Relaxed structures: Sr2MgB2O6

In Sr2MgB2O6, a fraction x of the Mg atoms was replaced by Zn. Every composition used one cell of 22 atoms with 2 of these sites, and the atoms and the lattice relaxed.

Sr2ZnB2O6 (C2/m), relaxed in PBE (VASP):
{"group": "C2/m", "cell": {"a": 9.31, "b": 5.155, "c": 6.172, "beta": 117.75}, "sites": [["B", "4i", 0.053, 0, 0.2642], ["O", "4i", 0.2172, 0, 0.3398], ["O", "8j", 0.0337, 0.2325, 0.774], ["Sr", "4i", 0.2058, 0.5, 0.1891], ["Zn", "2d", 0, 0.5, 0.5]]}
